Crystal record: KLuAg8Sb4 (C2/m)

This crystal was modelled from RbLuAg8Sb4 (C2/m; itself made from SrAg4Sb2 by substitution) by replacing Rb by K.

Method
We optimised the atoms and lattice with plane-wave PBE, keeping the symmetry. For comparison we relaxed it with the machine-learned potential PET-OMAD-S.

Computing times, on virtual CPUs of a shared Intel Xeon (Granite Rapids) server
Method | k-points | One run
PBE | 7×7×4 | 3.1 min on 4 CPUs
PET-OMAD-S | n/a | under 1 s on 1 CPU
One run is the wall time to compute the 14-atom cell from scratch, at fixed geometry with those k-points, plus any analysis of its bands, orbitals and charges, which differs between methods.

The density of states is a broadened average over interpolated bands, and can be 20% or more from the value at the Fermi level itself.

Structure
data_KLuAg8Sb4
_symmetry_space_group_name_H-M 'C2/m'
_symmetry_Int_Tables_number 12
_cell_length_a 16.876
_cell_length_b 4.597
_cell_length_c 8.563
_cell_angle_alpha 90
_cell_angle_beta 105.61
_cell_angle_gamma 90
loop_
_atom_site_label
_atom_site_fract_x
_atom_site_fract_y
_atom_site_fract_z
K1 0 0 0
Ag1 0.2812 0 0.4202
Ag2 0.2128 0 0.0713
Ag3 0.1574 0 0.7245
Ag4 0.6535 0 0.226
Sb1 0.1044 0 0.3896
Sb2 0.3874 0 0.1305
Lu1 0 0.5 0.5

Properties
Formation energy (eV/atom): PBE gives −0.157, PET-OMAD-S gives −0.151
Volume per atom (Å³): PBE gives 22.85, PET-OMAD-S gives 21.45
Bulk modulus (GPa): PET-OMAD-S gives 60
Density of states within 0.4 eV of E_F (states/eV per atom): PBE gives 0.21

It has no band gap in PBE.

Stability
At 0 K, PET-OMAD-S finds no imaginary vibration at the zone centre.